Relaxed structures: Hf2WVO8

Biaxial strain was applied to Hf2WVO8 in the (001) plane. Positive strain is tensile. Indices refer to the conventional cell of the ordered crystal (C2/m). The atoms and the rest of the lattice relaxed, so that the only stress is the imposed one.

Hf2WVO8 (C2/m), -1% biaxial strain in the (001) plane, spin-polarized, relaxed in PBE (VASP):
{"group": "C2/m", "cell": {"a": 9.509, "b": 6.206, "c": 4.861, "beta": 90.61}, "sites": [["Hf", "4f", 0.25, 0.25, 0.5], ["O", "4i", 0.147, 0, 0.3102], ["O", "4i", 0.1494, 0.5, 0.2929], ["O", "8j", 0.0966, 0.266, 0.8113], ["V", "2a", 0, 0, 0], ["W", "2b", 0, 0.5, 0]]}

Hf2WVO8 (C2/m), -2% biaxial strain in the (001) plane, spin-polarized, relaxed in PBE (VASP):
{"group": "C2/m", "cell": {"a": 9.413, "b": 6.143, "c": 4.919, "beta": 90.58}, "sites": [["Hf", "4f", 0.25, 0.25, 0.5], ["O", "4i", 0.1446, 0, 0.3128], ["O", "4i", 0.1469, 0.5, 0.2963], ["O", "8j", 0.0991, 0.2647, 0.815], ["V", "2a", 0, 0, 0], ["W", "2b", 0, 0.5, 0]]}

Hf2WVO8 (C2/m), -3% biaxial strain in the (001) plane, spin-polarized, relaxed in PBE (VASP):
{"group": "C2/m", "cell": {"a": 9.317, "b": 6.08, "c": 4.974, "beta": 90.54}, "sites": [["Hf", "4f", 0.25, 0.25, 0.5], ["O", "4i", 0.142, 0, 0.3157], ["O", "4i", 0.144, 0.5, 0.2999], ["O", "8j", 0.1019, 0.2634, 0.8188], ["V", "2a", 0, 0, 0], ["W", "2b", 0, 0.5, 0]]}

Hf2WVO8 (C2/m), -3% biaxial strain in the (001) plane, other dimensions held, spin-polarized, relaxed in PBE (VASP):
{"group": "C2/m", "cell": {"a": 9.317, "b": 6.08, "c": 4.802, "beta": 90.63}, "sites": [["Hf", "4f", 0.25, 0.25, 0.5], ["O", "4i", 0.1422, 0, 0.3118], ["O", "4i", 0.1439, 0.5, 0.302], ["O", "8j", 0.1014, 0.2612, 0.8183], ["V", "2a", 0, 0, 0], ["W", "2b", 0, 0.5, 0]]}
